Tl2FeCrF7 (Imma)

The starting structure is that of Na2Fe2F7 (Imm2), with the Fe on one of its sites replaced by Cr, and Na replaced by Tl.

Method
VASP relaxed the atoms and the lattice in PBE+U, with PBE PAW potentials (F, Cr_pv, Fe_pv, Tl_d), a 520 eV cutoff, Gaussian smearing of 0.05 eV, U = 3.7 eV on Cr d, U = 5.3 eV on Fe d and 4×4×4 k-points along the computed cell's own vectors. r2SCAN was run once at that geometry, with no U, from the same starting spins. Its potential for Cr has the 3p shell in the core. The spins are collinear and spin–orbit coupling is left out, so no moment has an orbital part. An atom's moment is the part within a sphere round it, so the atoms' moments needn't add up to the cell's. In a test, such moments on V to Ni lay typically 0.2 to 0.4 μB from measured ordered moments. In a test, a search of spin orders like the one below ended with antiparallel spins for three in four known antiferromagnets, and with parallel ones for seven in eight ferromagnets.

Computing times, on virtual CPUs of a shared server
Method | k-points | Work | Runs | Total CPU time
PBE+U (VASP) | 4×4×4 | 1 cell of 22 atoms, relaxed | 4 | 7.5 h
r2SCAN (VASP) | 4×4×4 | 1 cell of 22 atoms, fixed geometry | 1 | 3.2 h
A total includes any relaxation, mostly from another method's geometry, and further runs for band edges, spin states, other properties or references, whose cells and meshes can differ.

The PBE+U formation energy is against the pure elements, each relaxed by the same method but with no U on Cr or Fe. It includes the fitted corrections of Wang et al. (2021) that the Materials Project uses: −0.462 eV for each F, −1.999 eV for each Cr and −2.256 eV for each Fe. In a test on known compounds, such values lay typically 0.05 eV per atom from measured enthalpies, and over 0.18 in one case of ten. It doesn't show whether the crystal is stable against other compounds.

Structure
The crystal is orthorhombic (Imma). Its 22-atom cell in JSON:
{"lattice_angstrom": [[-3.8604, 5.6341, 4.1988], [3.8604, -5.6341, 4.1988], [3.8604, 5.6341, -4.1988]], "species": ["F", "F", "F", "F", "F", "F", "F", "F", "F", "F", "F", "F", "F", "F", "Cr", "Cr", "Fe", "Fe", "Tl", "Tl", "Tl", "Tl"], "fractional": [[0.5044, 0.8402, 0.6642], [0.176, 0.8402, 0.3358], [0.1685, 0.3477, 0.4228], [0.9249, 0.7457, 0.5772], [0.9249, 0.3477, 0.1792], [0.1685, 0.7457, 0.8208], [0.607, 0.5298, 0.6792], [0.8506, 0.9278, 0.3208], [0.8506, 0.5298, 0.9228], [0.607, 0.9278, 0.0772], [0.9585, 0.9585, 0.0], [0.2711, 0.4353, 0.8358], [0.5995, 0.4353, 0.1642], [0.817, 0.317, 0.5], [0.8878, 0.6378, 0.75], [0.8878, 0.1378, 0.25], [0.3878, 0.6378, 0.75], [0.8878, 0.6378, 0.25], [0.8878, 0.1378, 0.75], [0.3878, 0.1378, 0.25], [0.3878, 0.1378, 0.75], [0.3878, 0.6378, 0.25]]}

Spin moments in μB, in the same order of atoms:
PBE+U: 0.03 0.03 0.01 0.01 0.01 0.01 0.01 0.01 0.01 0.01 −0.01 0.03 0.03 −0.01 2.94 2.94 3.78 3.78 0.00 0.00 0.00 0.00
r2SCAN: 0.05 0.05 0.03 0.03 0.03 0.03 0.03 0.03 0.03 0.03 0.00 0.05 0.05 0.00 2.97 2.97 3.75 3.75 0.00 0.00 0.00 0.00

Results
Property | Method and value
Net spin moment of the 22-atom cell | PBE+U gives 14.00 μB, r2SCAN gives 14.29 μB
Formation energy | PBE+U gives −2.576 eV/atom
Volume | PBE+U gives 16.60 Å³ per atom

In PBE+U the state given has parallel spins, and a gap at the computed k-points. Its spins started with sizes of 4 μB on Cr and 5 μB on Fe. The crystal was first relaxed from a start with parallel spins, and two other patterns of signs were then tried at that geometry. The first state is the one given. The nearest other had antiparallel spins that don't cancel, with a net moment of 6.00 μB for this cell, and lay 3 meV per atom of Cr or Fe above it. So small a difference leaves the true order open. The relaxation kept the symmetry of the atoms and their starting spins. Any distortions of under 0.02 Å were then averaged out. The crystal started in the space group Imm2 and ended in Imma.